Relaxed structures: Fe3Al

Biaxial strain was applied to Fe3Al in the (111) plane. Positive strain is tensile. The atoms and the rest of the lattice relaxed, so that the only stress is the imposed one.

Fe3Al (Fm-3m), spin-polarized, relaxed in LDA (our DFT code) (doubtful):
{"group": "Fm-3m", "cell": {"a": 5.535}, "sites": [["Al", "4b", 0, 0, 0.5], ["Fe", "4a", 0, 0, 0], ["Fe", "8c", 0.25, 0.25, 0.25]]}

Fe3Al (Fm-3m), spin-polarized, relaxed in SCAN+rVV10 (VASP) (doubtful):
{"group": "Fm-3m", "cell": {"a": 5.746}, "sites": [["Al", "4b", 0, 0, 0.5], ["Fe", "4a", 0, 0, 0], ["Fe", "8c", 0.25, 0.25, 0.25]]}

Fe3Al (Fm-3m), -2% biaxial strain in the (111) plane, spin-polarized, relaxed in PBEsol (VASP):
{"group": "R-3m", "cell": {"a": 3.923, "c": 9.893}, "sites": [["Al", "3b", 0, 0, 0.5], ["Fe", "3a", 0, 0, 0], ["Fe", "6c", 0, 0, 0.2507]]}

Fe3Al (Fm-3m), -2% biaxial strain in the (111) plane, spin-polarized, relaxed in LDA (our DFT code) (doubtful):
{"group": "R-3m", "cell": {"a": 3.836, "c": 9.694}, "sites": [["Al", "3b", 0, 0, 0.5], ["Fe", "3a", 0, 0, 0], ["Fe", "6c", 0, 0, 0.251]]}

Fe3Al (Fm-3m), -2% biaxial strain in the (111) plane, spin-polarized, relaxed in r2SCAN (our DFT code) (doubtful):
{"group": "R-3m", "cell": {"a": 4.012, "c": 10.16}, "sites": [["Al", "3b", 0, 0, 0.5], ["Fe", "3a", 0, 0, 0], ["Fe", "6c", 0, 0, 0.2504]]}

Fe3Al (Fm-3m), -2% biaxial strain in the (111) plane, spin-polarized, relaxed in SCAN+rVV10 (VASP) (doubtful):
{"group": "R-3m", "cell": {"a": 3.982, "c": 10.084}, "sites": [["Al", "3b", 0, 0, 0.5], ["Fe", "3a", 0, 0, 0], ["Fe", "6c", 0, 0, 0.2502]]}

Fe3Al (Fm-3m), -1% biaxial strain in the (111) plane, spin-polarized, relaxed in PBEsol (VASP):
{"group": "R-3m", "cell": {"a": 3.963, "c": 9.849}, "sites": [["Al", "3b", 0, 0, 0.5], ["Fe", "3a", 0, 0, 0], ["Fe", "6c", 0, 0, 0.2503]]}

Fe3Al (Fm-3m), -1% biaxial strain in the (111) plane, spin-polarized, relaxed in LDA (our DFT code) (doubtful):
{"group": "R-3m", "cell": {"a": 3.875, "c": 9.638}, "sites": [["Al", "3b", 0, 0, 0.5], ["Fe", "3a", 0, 0, 0], ["Fe", "6c", 0, 0, 0.2505]]}

Fe3Al (Fm-3m), -1% biaxial strain in the (111) plane, spin-polarized, relaxed in r2SCAN (our DFT code) (doubtful):
{"group": "R-3m", "cell": {"a": 4.053, "c": 10.1}, "sites": [["Al", "3b", 0, 0, 0.5], ["Fe", "3a", 0, 0, 0], ["Fe", "6c", 0, 0, 0.2502]]}

Fe3Al (Fm-3m), -1% biaxial strain in the (111) plane, spin-polarized, relaxed in SCAN+rVV10 (VASP) (doubtful):
{"group": "R-3m", "cell": {"a": 4.023, "c": 10.025}, "sites": [["Al", "3b", 0, 0, 0.5], ["Fe", "3a", 0, 0, 0], ["Fe", "6c", 0, 0, 0.2501]]}

Fe3Al (Fm-3m), +1% biaxial strain in the (111) plane, spin-polarized, relaxed in PBEsol (VASP):
{"group": "R-3m", "cell": {"a": 4.044, "c": 9.766}, "sites": [["Al", "3b", 0, 0, 0.5], ["Fe", "3a", 0, 0, 0], ["Fe", "6c", 0, 0, 0.2497]]}

Fe3Al (Fm-3m), +1% biaxial strain in the (111) plane, spin-polarized, relaxed in LDA (our DFT code):
{"group": "R-3m", "cell": {"a": 3.953, "c": 9.646}, "sites": [["Al", "3b", 0, 0, 0.5], ["Fe", "3a", 0, 0, 0], ["Fe", "6c", 0, 0, 0.2499]]}

Fe3Al (Fm-3m), +1% biaxial strain in the (111) plane, spin-polarized, relaxed in r2SCAN (our DFT code) (doubtful):
{"group": "R-3m", "cell": {"a": 4.135, "c": 9.94}, "sites": [["Al", "3b", 0, 0, 0.5], ["Fe", "3a", 0, 0, 0], ["Fe", "6c", 0, 0, 0.2497]]}

Fe3Al (Fm-3m), +1% biaxial strain in the (111) plane, spin-polarized, relaxed in SCAN+rVV10 (VASP) (doubtful):
{"group": "R-3m", "cell": {"a": 4.104, "c": 9.866}, "sites": [["Al", "3b", 0, 0, 0.5], ["Fe", "3a", 0, 0, 0], ["Fe", "6c", 0, 0, 0.2498]]}

Fe3Al (Fm-3m), +2% biaxial strain in the (111) plane, spin-polarized, relaxed in PBEsol (VASP):
{"group": "R-3m", "cell": {"a": 4.084, "c": 9.727}, "sites": [["Al", "3b", 0, 0, 0.5], ["Fe", "3a", 0, 0, 0], ["Fe", "6c", 0, 0, 0.2495]]}

Fe3Al (Fm-3m), +2% biaxial strain in the (111) plane, spin-polarized, relaxed in r2SCAN (our DFT code) (doubtful):
{"group": "R-3m", "cell": {"a": 4.176, "c": 9.884}, "sites": [["Al", "3b", 0, 0, 0.5], ["Fe", "3a", 0, 0, 0], ["Fe", "6c", 0, 0, 0.2494]]}

Fe3Al (Fm-3m), +2% biaxial strain in the (111) plane, spin-polarized, relaxed in SCAN+rVV10 (VASP) (doubtful):
{"group": "R-3m", "cell": {"a": 4.145, "c": 9.787}, "sites": [["Al", "3b", 0, 0, 0.5], ["Fe", "3a", 0, 0, 0], ["Fe", "6c", 0, 0, 0.2495]]}

Fe3Al (Fm-3m), +2% biaxial strain in the (111) plane, other dimensions held, spin-polarized, relaxed in PBEsol (VASP):
{"group": "R-3m", "cell": {"a": 4.084, "c": 9.807}, "sites": [["Al", "3b", 0, 0, 0.5], ["Fe", "3a", 0, 0, 0], ["Fe", "6c", 0, 0, 0.2496]]}

Fe3Al (Fm-3m), +2% biaxial strain in the (111) plane, other dimensions held, spin-polarized, relaxed in LDA (our DFT code):
{"group": "R-3m", "cell": {"a": 3.992, "c": 9.587}, "sites": [["Al", "3b", 0, 0, 0.5], ["Fe", "3a", 0, 0, 0], ["Fe", "6c", 0, 0, 0.2494]]}

Fe3Al (Fm-3m), +2% biaxial strain in the (111) plane, other dimensions held, spin-polarized, relaxed in r2SCAN (our DFT code) (doubtful):
{"group": "R-3m", "cell": {"a": 4.176, "c": 10.028}, "sites": [["Al", "3b", 0, 0, 0.5], ["Fe", "3a", 0, 0, 0], ["Fe", "6c", 0, 0, 0.2496]]}

Fe3Al (Fm-3m), +2% biaxial strain in the (111) plane, other dimensions held, spin-polarized, relaxed in SCAN+rVV10 (VASP) (doubtful):
{"group": "R-3m", "cell": {"a": 4.145, "c": 9.953}, "sites": [["Al", "3b", 0, 0, 0.5], ["Fe", "3a", 0, 0, 0], ["Fe", "6c", 0, 0, 0.2497]]}
